Hg4Sb (R-3m)

Hg4Sb was derived from Hg4As (R-3m; itself made from Tl4Bi by substitution) by replacing As by Sb.

Structure relaxed by PBEsol in the program VASP.

Computing times, on virtual CPUs of a shared server
Method | k-points | One run
PBEsol (VASP) | 14×14×14 | 3 min on 2 CPUs
r2SCAN (VASP) | 14×14×14 | 5.5 min on 8 CPUs
One run is the wall time to compute the 5-atom cell from scratch, at fixed geometry with those k-points, plus any analysis of its bands, orbitals and charges, which differs between methods.

The cell's proportions changed by 34% as it relaxed. A machine-learned potential finds that this structure, once disturbed, distorts and gains at least 71 meV per atom. The density of states is a broadened average over interpolated bands, and can be 20% or more from the value at the Fermi level itself.

The crystal is trigonal (R-3m). Its primitive cell in POSCAR format:
Hg4Sb
1.0
3.4679 0 0
-1.734 -3.0033 0
0 2.0022 -11.6525
Sb Hg
1 4
Direct
0 0 0
0.4031 0.8062 0.2093
0.801 0.602 0.403
0.199 0.398 0.597
0.5969 0.1938 0.7907

Method | Formation energy (eV/atom) | Volume per atom (Å³) | Density of states at E_F (states/eV per atom)
PBEsol | 0.069 | 24.27 | 0.37

It has no band gap in PBEsol, and the states at the Fermi level are mainly Hg s, Hg p and Sb p. Local-orbital PBE in the program CP2K disagrees on the volume per atom, giving 27.11 Å³. The machine-learned potential PET-OMat-S has no result, as it relaxes the crystal to another structure.

In PBEsol it is unstable against its elements.